Relaxed structures: BaPt4Si4

In BaPt4Si4, one Ba atom in 4 was replaced by Sr, Cs or La. All runs used one cell of 36 atoms, in which the atoms and the lattice relaxed.

BaPt4Si4 (I4/m), relaxed in HSE06:
{"group": "I4/m", "cell": {"a": 8.494, "c": 4.579}, "sites": [["Ba", "2a", 0, 0, 0], ["Pt", "8h", 0.1631, 0.687, 0.5], ["Si", "8h", 0.1115, 0.3816, 0.5]]}

Sr substituting for Ba in BaPt4Si4 (I4/m), 1 in 4, relaxed in r2SCAN:
{"group": "I4/m", "cell": {"a": 11.981, "c": 9.222}, "sites": [["Ba", "2b", 0, 0, 0.5], ["Ba", "4d", 0, 0.5, 0.25], ["Pt", "8h", 0.0748, 0.2583, 0], ["Pt", "8h", 0.0762, 0.2626, 0.5], ["Pt", "16i", 0.075, 0.7623, 0.2503], ["Si", "8h", 0.1339, 0.7488, 0], ["Si", "8h", 0.1342, 0.7445, 0.5], ["Si", "16i", 0.1347, 0.2467, 0.2503], ["Sr", "2a", 0, 0, 0]]}

Sr substituting for Ba in BaPt4Si4 (I4/m), 1 in 4, relaxed in PBEsol:
{"group": "I4/m", "cell": {"a": 11.9, "c": 9.21}, "sites": [["Ba", "2b", 0, 0, 0.5], ["Ba", "4d", 0, 0.5, 0.25], ["Pt", "8h", 0.0743, 0.2578, 0], ["Pt", "8h", 0.0755, 0.2613, 0.5], ["Pt", "16i", 0.0745, 0.7614, 0.2501], ["Si", "8h", 0.1344, 0.7495, 0], ["Si", "8h", 0.1347, 0.7462, 0.5], ["Si", "16i", 0.1352, 0.2483, 0.2502], ["Sr", "2a", 0, 0, 0]]}

Sr substituting for Ba in BaPt4Si4 (I4/m), 1 in 4, relaxed in HSE06:
{"group": "I4/m", "cell": {"a": 11.968, "c": 9.171}, "sites": [["Ba", "2b", 0, 0, 0.5], ["Ba", "4d", 0, 0.5, 0.25], ["Pt", "8h", 0.0746, 0.2585, 0], ["Pt", "8h", 0.0755, 0.2624, 0.5], ["Pt", "16i", 0.0747, 0.7622, 0.2501], ["Si", "8h", 0.1347, 0.749, 0], ["Si", "8h", 0.1352, 0.7457, 0.5], ["Si", "16i", 0.1355, 0.2475, 0.2503], ["Sr", "2a", 0, 0, 0]]}

Cs substituting for Ba in BaPt4Si4 (I4/m), 1 in 4, relaxed in r2SCAN:
{"group": "I4/m", "cell": {"a": 12.077, "c": 9.181}, "sites": [["Ba", "2b", 0, 0, 0.5], ["Ba", "4d", 0, 0.5, 0.25], ["Cs", "2a", 0, 0, 0], ["Pt", "8h", 0.0743, 0.2607, 0.5], ["Pt", "8h", 0.0758, 0.2639, 0], ["Pt", "16i", 0.0759, 0.7599, 0.2496], ["Si", "8h", 0.1346, 0.7433, 0], ["Si", "8h", 0.1346, 0.7456, 0.5], ["Si", "16i", 0.1343, 0.2452, 0.2498]]}

Cs substituting for Ba in BaPt4Si4 (I4/m), 1 in 4, relaxed in PBEsol:
{"group": "I4/m", "cell": {"a": 11.987, "c": 9.172}, "sites": [["Ba", "2b", 0, 0, 0.5], ["Ba", "4d", 0, 0.5, 0.25], ["Cs", "2a", 0, 0, 0], ["Pt", "8h", 0.074, 0.2597, 0.5], ["Pt", "8h", 0.0753, 0.2625, 0], ["Pt", "16i", 0.0753, 0.7588, 0.2497], ["Si", "8h", 0.1352, 0.7471, 0.5], ["Si", "8h", 0.1352, 0.7453, 0], ["Si", "16i", 0.1349, 0.2465, 0.2499]]}

Cs substituting for Ba in BaPt4Si4 (I4/m), 1 in 4, relaxed in HSE06:
{"group": "I4/m", "cell": {"a": 12.049, "c": 9.143}, "sites": [["Ba", "2b", 0, 0, 0.5], ["Ba", "4d", 0, 0.5, 0.25], ["Cs", "2a", 0, 0, 0], ["Pt", "8h", 0.0742, 0.2603, 0.5], ["Pt", "8h", 0.0755, 0.2631, 0], ["Pt", "16i", 0.0756, 0.7593, 0.2498], ["Si", "8h", 0.1355, 0.7448, 0], ["Si", "8h", 0.1356, 0.7466, 0.5], ["Si", "16i", 0.1354, 0.2462, 0.2499]]}

La substituting for Ba in BaPt4Si4 (I4/m), 1 in 4, relaxed in r2SCAN:
{"group": "I4/m", "cell": {"a": 11.943, "c": 9.26}, "sites": [["Ba", "2b", 0, 0, 0.5], ["Ba", "4d", 0, 0.5, 0.25], ["La", "2a", 0, 0, 0], ["Pt", "8h", 0.0741, 0.255, 0], ["Pt", "8h", 0.0778, 0.2629, 0.5], ["Pt", "16i", 0.0746, 0.7623, 0.2519], ["Si", "8h", 0.1333, 0.7509, 0], ["Si", "8h", 0.1336, 0.7433, 0.5], ["Si", "16i", 0.1347, 0.2465, 0.2502]]}

La substituting for Ba in BaPt4Si4 (I4/m), 1 in 4, relaxed in PBEsol:
{"group": "I4/m", "cell": {"a": 11.867, "c": 9.238}, "sites": [["Ba", "2b", 0, 0, 0.5], ["Ba", "4d", 0, 0.5, 0.25], ["La", "2a", 0, 0, 0], ["Pt", "8h", 0.0738, 0.255, 0], ["Pt", "8h", 0.0767, 0.262, 0.5], ["Pt", "16i", 0.0742, 0.7619, 0.2514], ["Si", "8h", 0.1338, 0.7512, 0], ["Si", "8h", 0.1343, 0.7453, 0.5], ["Si", "16i", 0.1352, 0.2481, 0.2502]]}

La substituting for Ba in BaPt4Si4 (I4/m), 1 in 4, relaxed in HSE06:
{"group": "I4/m", "cell": {"a": 11.923, "c": 9.21}, "sites": [["Ba", "2b", 0, 0, 0.5], ["Ba", "4d", 0, 0.5, 0.25], ["La", "2a", 0, 0, 0], ["Pt", "8h", 0.0738, 0.2559, 0], ["Pt", "8h", 0.0772, 0.2627, 0.5], ["Pt", "16i", 0.0742, 0.7624, 0.2516], ["Si", "8h", 0.1342, 0.7515, 0], ["Si", "8h", 0.1345, 0.7447, 0.5], ["Si", "16i", 0.1355, 0.2474, 0.2502]]}
